Orthorhombic La2TiAl3O9 from first principles

La2TiAl3O9 was derived from La2YAl3O9 (Cmmm; itself made from LaAlO3 by substitution) by replacing Y by Sc, then replacing Sc by Ti.

Structure relaxed by PBE in the program VASP. Relaxed separately: the machine-learned potential MACE-MPA-0.

Computing times, on virtual CPUs of a shared server
Method | k-points | One run
PBE (VASP) | 7×7×9 | 5.9 min on 16 CPUs
MACE-MPA-0 | n/a | under 1 s on 1 CPU
One run is the wall time to compute the 15-atom cell from scratch, at fixed geometry with those k-points, plus any analysis of its bands, orbitals and charges, which differs between methods.

A machine-learned potential finds that this structure, once disturbed, distorts and gains at least 138 meV per atom. The density of states is a broadened average over interpolated bands, and can be 20% or more from the value at the Fermi level itself. PBE often misses the gap of magnetic compounds like this one. The spins were started parallel, and another order may lie lower.

The crystal is orthorhombic (Cmmm). Its primitive cell in extended XYZ format, in Å:
15
Lattice="0 7.9102 2.6606 0 -7.9102 2.6606 3.7682 0 0" pbc="T T T"
O 1.884 0 0
O 0 1.267 3.968
O 0 -1.267 3.968
O 1.884 -2.477 2.661
O 0 -1.267 1.353
O 0 -3.955 1.33
O 1.884 2.477 2.661
O 0 3.955 1.33
O 0 1.267 1.353
Al 0 0 0
Al 0 -2.585 2.661
Al 0 2.585 2.661
Ti 1.884 0 2.661
La 1.884 5.343 2.661
La 1.884 -5.343 2.661

Property | PBE | MACE-MPA-0
Formation energy (eV/atom) | −2.948 | −3.102
Spin moment per atom (μB) | 0.07 | n/a
Volume per atom (Å³) | 10.57 | 10.61
Density of states within 0.4 eV of E_F (states/eV per atom) | 0.17 | n/a

It has no band gap in PBE, and the states at the Fermi level are mainly Ti d.

At 0 K, MACE-MPA-0 finds it unstable, with imaginary vibration at the zone centre (down to 227i cm⁻¹).